Relaxed structures: Ga3Al4PAs6

One point defect at a time was put into Ga3Al4PAs6: As-on-Al antisite (site 1 of 4); As interstitial. The perfect cell has 42 atoms. Its lattice was held, and the atoms relaxed.

Ga3Al4PAs6 (Cm), relaxed in PBEsol (VASP):
{"group": "Cm", "cell": {"a": 6.911, "b": 3.99, "c": 22.914, "beta": 95.77}, "sites": [["Al", "2a", 0.1429, 0, 0.4283], ["Al", "2a", 0.2135, 0.5, 0.1403], ["Al", "2a", 0.2868, 0, 0.8605], ["Al", "2a", 0.3575, 0.5, 0.5727], ["As", "2a", 0.0348, 0, 0.1042], ["As", "2a", 0.1081, 0.5, 0.8244], ["As", "2a", 0.1787, 0, 0.5362], ["As", "2a", 0.2495, 0.5, 0.2482], ["As", "2a", 0.3934, 0.5, 0.6805], ["As", "2a", 0.4642, 0, 0.3921], ["Ga", "2a", 0.0721, 0.5, 0.7169], ["Ga", "2a", 0.4283, 0, 0.2846], ["Ga", "2a", 0.4988, 0.5, 0.9965], ["P", "2a", 0.3215, 0, 0.9644]]}

A neutral As-on-Al antisite (site 1 of 4) in Ga3Al4PAs6 (Cm), 42-atom cell, spin-polarized, relaxed in PBEsol (VASP):
42
Lattice="-5.9853 -3.4556 0 -5.9853 3.4556 0 1.9951 -1.1519 -22.7981" pbc="T T T"
As -5.983 -1.151 -20.403
As -1.994 -1.155 -20.403
As -3.992 2.305 -20.403
Al -7.98 -0.002 -19.584
Al -3.988 0.001 -19.584
Al -0.001 0.001 -19.584
As -7.981 -0.001 -17.131
As -3.99 0.002 -17.131
As -0.001 0.001 -17.131
Ga -3.99 -2.302 -16.31
Ga -5.987 1.151 -16.31
Ga -1.994 1.151 -16.305
As -3.989 -2.303 -13.861
As -5.986 1.15 -13.861
As -1.992 1.15 -13.858
Al -3.989 2.303 -13.051
Al -5.984 -1.152 -13.039
Al -1.994 -1.153 -13.039
As -5.985 -1.152 -10.579
As -1.995 -1.152 -10.579
As -3.99 2.304 -10.596
Al -7.985 -0.003 -9.762
Al -3.99 0.006 -9.762
Al 0.005 -0.003 -9.763
As -7.987 -0.003 -7.304
As -3.99 0.007 -7.304
As 0.008 -0.004 -7.306
Ga -3.99 -2.296 -6.487
Ga -5.992 1.148 -6.487
Ga -1.987 1.147 -6.49
As -3.99 -2.181 -4.045
As -6.092 1.09 -4.045
As -1.888 1.09 -4.049
As -3.989 2.303 -3.187
Al -5.987 -1.153 -3.142
Al -1.995 -1.15 -3.142
P -5.987 -1.151 -0.785
P -1.996 -1.151 -0.785
P -3.992 2.305 -0.708
Ga -7.971 0.007 -0.057
Ga -3.992 -0.011 -0.057
Ga -0.012 0.007 -0.057

A neutral As interstitial in Ga3Al4PAs6 (Cm), 42-atom cell, relaxed in PBEsol (VASP):
43
Lattice="-5.9853 -3.4556 0 -5.9853 3.4556 0 1.9951 -1.1519 -22.7981" pbc="T T T"
As -10.004 -1.128 -20.427
As -6.012 -1.125 -20.427
As -2.015 -1.131 -20.449
Al -4.001 0.015 -19.655
Al -6.017 -3.427 -19.64
Al -8.013 0.027 -19.64
As -8.012 0.036 -17.203
As -3.965 -0.005 -17.224
As -0.039 0.023 -17.203
Ga -5.96 1.146 -16.488
Ga -8.005 -2.252 -16.376
Ga -4.039 -2.295 -16.376
As -6.011 1.176 -14.075
As -4.123 -2.274 -13.931
As -8.064 -2.19 -13.931
Al -2.084 -1.091 -13.39
Al -6.067 -1.065 -13.066
Al -4.098 2.345 -13.066
As -1.066 -1.679 -11.316
As -5.993 -1.243 -10.583
As -9.893 -1.086 -10.583
Al -5.902 -3.48 -9.626
Al -7.909 -0.046 -9.626
Al -4.269 0.17 -9.615
As -2.229 -1.007 -9.289
As -5.963 -3.411 -7.159
As -8 -0.028 -7.159
As -4.116 0.082 -7.137
Ga -3.991 -2.249 -6.361
Ga -2.035 1.139 -6.361
Ga -6.073 1.212 -6.292
As -4.006 -2.267 -3.925
As -6.034 1.189 -3.876
As -2.027 1.161 -3.925
Al -10 -1.12 -3.135
Al -6.017 -1.133 -3.135
Al -2.034 -1.12 -3.086
P -10 -1.125 -0.781
P -6.013 -1.13 -0.781
P -2.022 -1.127 -0.75
Ga -6.009 -3.429 -0.067
Ga -8.007 0.021 -0.067
Ga -4.019 0.026 -0.08
